Relaxed structures: Sr2IrNiO6

In Sr2IrNiO6, every Sr atom was replaced by Ca or Ba. Each began in the structure of Sr2IrNiO6, and the atoms and the lattice relaxed within its symmetry.

Sr2IrNiO6 (I4/m), spin-polarized, relaxed in PBEsol:
{"group": "I4/m", "cell": {"a": 5.467, "c": 7.908}, "sites": [["Ir", "2b", 0, 0, 0.5], ["Ni", "2a", 0, 0, 0], ["O", "4e", 0, 0, 0.2543], ["O", "8h", 0.2032, 0.7104, 0.5], ["Sr", "4d", 0, 0.5, 0.25]]}

Ca2IrNiO6 (I4/m), spin-polarized, unstable to distortion according to a learned potential, relaxed in HSE06 (doubtful):
{"group": "I4/m", "cell": {"a": 5.267, "c": 7.932}, "sites": [["Ca", "4d", 0, 0.5, 0.25], ["Ir", "2b", 0, 0, 0.5], ["Ni", "2a", 0, 0, 0], ["O", "4e", 0, 0, 0.2622], ["O", "8h", 0.1751, 0.3129, 0]]}

Ba2IrNiO6 (I4/mmm), held on the lattice of Sr2IrNiO6, spin-polarized, relaxed in PBEsol:
{"group": "I4/mmm", "cell": {"a": 5.467, "c": 7.908}, "sites": [["Ba", "4d", 0, 0.5, 0.25], ["Ir", "2b", 0, 0, 0.5], ["Ni", "2a", 0, 0, 0], ["O", "4e", 0, 0, 0.2548], ["O", "8h", 0.248, 0.248, 0.5]]}
